Hexagonal Zr2NbC from first principles

Zr2NbC was modelled from Zr2VC (P63/mmc; itself made from Ti2AlC by substitution) by replacing V by Nb.

The geometry is from PBEsol (VASP, 520 eV cutoff) under symmetry constraints. Values from the machine-learned potential PET-OMat-S follow a separate relaxation.

Computing times, on virtual CPUs of a shared server
Method | k-points | One run
PBEsol (VASP) | 14×14×3 | 3.2 min on 1 CPU
PET-OMat-S | n/a | under 1 s on 1 CPU
One run is the wall time to compute the 8-atom cell from scratch, at fixed geometry with those k-points, plus any analysis of its bands, orbitals and charges, which differs between methods.

The density of states is a broadened average over interpolated bands, and can be 20% or more from the value at the Fermi level itself. The formation energy's elemental references include diamond-cubic C.

The crystal is hexagonal (P63/mmc). Its primitive cell in POSCAR format:
Zr2NbC
1.0
3.1865 0 0
-1.5932 2.7596 0
0 0 15.3597
C Nb Zr
2 2 4
Direct
0 0 0
0 0 0.5
0.3333 0.6667 0.75
0.6667 0.3333 0.25
0.3333 0.6667 0.0864
0.6667 0.3333 0.5864
0.6667 0.3333 0.9136
0.3333 0.6667 0.4136

At 0 K, PET-OMat-S finds no imaginary vibration in a supercell of 32 atoms.

Property | PBEsol | PET-OMat-S
Formation energy (eV/atom) | −0.327 | −0.351
Volume per atom (Å³) | 16.88 | 17.39
Bulk modulus (GPa) | n/a | 137
Density of states at E_F (states/eV per atom) | 0.91 | n/a

It has no band gap in PBEsol, and the states at the Fermi level are mainly Nb d and Zr d.